KAlSnPbO6 (R3)

KAlSnPbO6 was modelled from NaAlPb2O6 (R3) by replacing 50% of the Pb by Sn in an ordered pattern, then replacing Na by K.

Structure relaxed by HSE06 in the program VASP. Also run on that structure: SCAN (VASP). Relaxed separately: r2SCAN (VASP) and the machine-learned potential MACE-MPA-0.

Computing times, on virtual CPUs of a shared Intel Xeon server
Method | k-points | One run
HSE06 (VASP) | 3×3×3 | 8.3 min on 8 CPUs
r2SCAN (VASP) | 6×6×6 | 4.9 min on 2 CPUs
SCAN (VASP) | 6×6×6 | 11 min on 1 CPU
mBEEF (VASP) | 6×6×6 | 4.9 min on 2 CPUs
HSE12s (VASP) | 3×3×3 | 4.2 min on 8 CPUs
MACE-MPA-0 | n/a | under 1 s on 1 CPU
One run is the wall time to compute the 10-atom cell from scratch, at fixed geometry with those k-points, plus any analysis of its bands, orbitals and charges, which differs between methods. Semilocal runs correct the energies, forces and stresses of HSE06 (VASP) for a coarse k-mesh, and a single run's time leaves them out.

Spin-orbit coupling is left out of the properties listed below, though the crystal holds Pb. The HSE06 k-mesh is coarse, which can put its gap about 0.05 eV off.

Property | HSE06 | r2SCAN | MACE-MPA-0 | SCAN
Band gap (eV) | 1.63 | 0.59 | n/a | 0.66
Formation energy (eV/atom) | −1.694 | −1.886 | −1.808 | n/a
Volume per atom (Å³) | 12.57 | 12.71 | 13.25 | n/a
Bulk modulus (GPa) | n/a | n/a | 113 | n/a
Harmonic-mean electron mass (m_e) | n/a | 0.251 | n/a | 0.243

In HSE06 the gap is indirect; the valence edge is mainly O p.

At 0 K, MACE-MPA-0 finds no imaginary vibration in a supercell of 80 atoms.

The crystal is trigonal (R3). Its primitive cell in POSCAR format:
KAlSnPbO6
1.0
2.7065 1.5626 4.9526
-2.7065 1.5626 4.9526
0 -3.1251 4.9526
O K Al Sn Pb
6 1 1 1 1
Direct
0.2139 0.5519 0.8578
0.5519 0.8578 0.2139
0.8578 0.2139 0.5519
0.4815 0.0923 0.6078
0.0923 0.6078 0.4815
0.6078 0.4815 0.0923
0.0212 0.0212 0.0212
0.477 0.477 0.477
0.7941 0.7941 0.7941
0.2796 0.2796 0.2796

K has 3 O at 2.44 Å; Al has 6 O at 1.91 to 1.99 Å; Sn has 6 O at 2.01 to 2.16 Å.